Relaxed structures: Cd2LaTaN4

In Cd2LaTaN4 at 6 GPa, every Cd atom was replaced by Ca, Co or Zn. Each began in the structure of Cd2LaTaN4, and the atoms and the lattice relaxed at 6 GPa within its symmetry.

Cd2LaTaN4 (I-4m2), at 6 GPa, relaxed in WC (SIESTA):
{"group": "I-4m2", "cell": {"a": 4.529, "c": 10.571}, "sites": [["Cd", "2b", 0, 0, 0.5], ["Cd", "2d", 0, 0.5, 0.75], ["La", "2c", 0, 0.5, 0.25], ["N", "4e", 0, 0, 0.1914], ["N", "4f", 0, 0.5, 0.0025], ["Ta", "2a", 0, 0, 0]]}

Ca2LaTaN4 (I-4m2), at 6 GPa, relaxed in PBEsol (VASP):
{"group": "I-4m2", "cell": {"a": 4.655, "c": 10.005}, "sites": [["Ca", "2b", 0, 0, 0.5], ["Ca", "2d", 0, 0.5, 0.75], ["La", "2c", 0, 0.5, 0.25], ["N", "4e", 0, 0, 0.2027], ["N", "4f", 0, 0.5, 0.5027], ["Ta", "2a", 0, 0, 0]]}

Ca2LaTaN4 (I-4m2), at 6 GPa, relaxed in WC (SIESTA):
{"group": "I-4m2", "cell": {"a": 4.671, "c": 10.007}, "sites": [["Ca", "2b", 0, 0, 0.5], ["Ca", "2d", 0, 0.5, 0.75], ["La", "2c", 0, 0.5, 0.25], ["N", "4e", 0, 0, 0.203], ["N", "4f", 0, 0.5, 0.5033], ["Ta", "2a", 0, 0, 0]]}

Co2LaTaN4 (I-4m2), at 6 GPa, spin-polarized, relaxed in PBEsol (VASP):
{"group": "I-4m2", "cell": {"a": 4.213, "c": 10.748}, "sites": [["Co", "2b", 0, 0, 0.5], ["Co", "2d", 0, 0.5, 0.75], ["La", "2c", 0, 0.5, 0.25], ["N", "4e", 0, 0, 0.1883], ["N", "4f", 0, 0.5, 0.5032], ["Ta", "2a", 0, 0, 0]]}

Co2LaTaN4 (I-4m2), at 6 GPa, spin-polarized, relaxed in WC (SIESTA):
{"group": "I-4m2", "cell": {"a": 4.235, "c": 10.756}, "sites": [["Co", "2b", 0, 0, 0.5], ["Co", "2d", 0, 0.5, 0.75], ["La", "2c", 0, 0.5, 0.25], ["N", "4e", 0, 0, 0.1879], ["N", "4f", 0, 0.5, 0.5044], ["Ta", "2a", 0, 0, 0]]}

Zn2LaTaN4 (I-4m2), at 6 GPa, relaxed in PBEsol (VASP):
{"group": "I-4m2", "cell": {"a": 4.322, "c": 10.62}, "sites": [["La", "2c", 0, 0.5, 0.25], ["N", "4e", 0, 0, 0.1919], ["N", "4f", 0, 0.5, 0.502], ["Ta", "2a", 0, 0, 0], ["Zn", "2b", 0, 0, 0.5], ["Zn", "2d", 0, 0.5, 0.75]]}

Zn2LaTaN4 (I-4m2), at 6 GPa, relaxed in WC (SIESTA):
{"group": "I-4m2", "cell": {"a": 4.349, "c": 10.523}, "sites": [["La", "2c", 0, 0.5, 0.25], ["N", "4e", 0, 0, 0.1935], ["N", "4f", 0, 0.5, 0.5042], ["Ta", "2a", 0, 0, 0], ["Zn", "2b", 0, 0, 0.5], ["Zn", "2d", 0, 0.5, 0.75]]}
